Relaxed structures: SnPtS4

Biaxial strain was applied to SnPtS4 in the (0001) plane. Positive strain is tensile. The atoms and the rest of the lattice relaxed, so that the only stress is the imposed one.

SnPtS4 (P3m1), relaxed in r2SCAN+rVV10 (VASP):
{"group": "P3m1", "cell": {"a": 3.596, "c": 11.339}, "sites": [["Pt", "1c", "2/3", "1/3", 0.1266], ["S", "1a", 0, 0, 0.0199], ["S", "1a", 0, 0, 0.4926], ["S", "1b", "1/3", "2/3", 0.2326], ["S", "1c", "2/3", "1/3", 0.7546], ["Sn", "1b", "1/3", "2/3", 0.6237]]}

SnPtS4 (P3m1), -1% biaxial strain in the (0001) plane, relaxed in rev-vdW-DF2 (Quantum ESPRESSO):
{"group": "P3m1", "cell": {"a": 3.585, "c": 11.271}, "sites": [["Pt", "1c", "2/3", "1/3", 0.1269], ["S", "1a", 0, 0, 0.018], ["S", "1a", 0, 0, 0.4888], ["S", "1b", "1/3", "2/3", 0.2352], ["S", "1c", "2/3", "1/3", 0.7577], ["Sn", "1b", "1/3", "2/3", 0.6234]]}

SnPtS4 (P3m1), -1% biaxial strain in the (0001) plane, relaxed in r2SCAN+rVV10 (VASP):
{"group": "P3m1", "cell": {"a": 3.56, "c": 11.461}, "sites": [["Pt", "1c", "2/3", "1/3", 0.1261], ["S", "1a", 0, 0, 0.019], ["S", "1a", 0, 0, 0.4933], ["S", "1b", "1/3", "2/3", 0.2328], ["S", "1c", "2/3", "1/3", 0.7547], ["Sn", "1b", "1/3", "2/3", 0.6241]]}

SnPtS4 (P3m1), -2% biaxial strain in the (0001) plane, relaxed in rev-vdW-DF2 (Quantum ESPRESSO):
{"group": "P3m1", "cell": {"a": 3.549, "c": 11.398}, "sites": [["Pt", "1c", "2/3", "1/3", 0.1265], ["S", "1a", 0, 0, 0.0169], ["S", "1a", 0, 0, 0.4897], ["S", "1b", "1/3", "2/3", 0.2354], ["S", "1c", "2/3", "1/3", 0.7577], ["Sn", "1b", "1/3", "2/3", 0.6238]]}

SnPtS4 (P3m1), -2% biaxial strain in the (0001) plane, relaxed in r2SCAN+rVV10 (VASP):
{"group": "P3m1", "cell": {"a": 3.524, "c": 11.581}, "sites": [["Pt", "1c", "2/3", "1/3", 0.1258], ["S", "1a", 0, 0, 0.018], ["S", "1a", 0, 0, 0.4939], ["S", "1b", "1/3", "2/3", 0.2331], ["S", "1c", "2/3", "1/3", 0.7548], ["Sn", "1b", "1/3", "2/3", 0.6244]]}

SnPtS4 (P3m1), -3% biaxial strain in the (0001) plane, relaxed in rev-vdW-DF2 (Quantum ESPRESSO):
{"group": "P3m1", "cell": {"a": 3.513, "c": 11.526}, "sites": [["Pt", "1c", "2/3", "1/3", 0.126], ["S", "1a", 0, 0, 0.0159], ["S", "1a", 0, 0, 0.4906], ["S", "1b", "1/3", "2/3", 0.2355], ["S", "1c", "2/3", "1/3", 0.7578], ["Sn", "1b", "1/3", "2/3", 0.6243]]}

SnPtS4 (P3m1), -3% biaxial strain in the (0001) plane, relaxed in r2SCAN+rVV10 (VASP):
{"group": "P3m1", "cell": {"a": 3.488, "c": 11.694}, "sites": [["Pt", "1c", "2/3", "1/3", 0.1254], ["S", "1a", 0, 0, 0.017], ["S", "1a", 0, 0, 0.4944], ["S", "1b", "1/3", "2/3", 0.2334], ["S", "1c", "2/3", "1/3", 0.755], ["Sn", "1b", "1/3", "2/3", 0.6248]]}

SnPtS4 (P3m1), -3% biaxial strain in the (0001) plane, other dimensions held, relaxed in rev-vdW-DF2 (Quantum ESPRESSO):
{"group": "P3m1", "cell": {"a": 3.513, "c": 11.13}, "sites": [["Pt", "1c", "2/3", "1/3", 0.1269], ["S", "1a", 0, 0, 0.0132], ["S", "1a", 0, 0, 0.4855], ["S", "1b", "1/3", "2/3", 0.2395], ["S", "1c", "2/3", "1/3", 0.7612], ["Sn", "1b", "1/3", "2/3", 0.6236]]}

SnPtS4 (P3m1), -3% biaxial strain in the (0001) plane, other dimensions held, relaxed in r2SCAN+rVV10 (VASP):
{"group": "P3m1", "cell": {"a": 3.488, "c": 11.344}, "sites": [["Pt", "1c", "2/3", "1/3", 0.1261], ["S", "1a", 0, 0, 0.0146], ["S", "1a", 0, 0, 0.4902], ["S", "1b", "1/3", "2/3", 0.2369], ["S", "1c", "2/3", "1/3", 0.758], ["Sn", "1b", "1/3", "2/3", 0.6242]]}
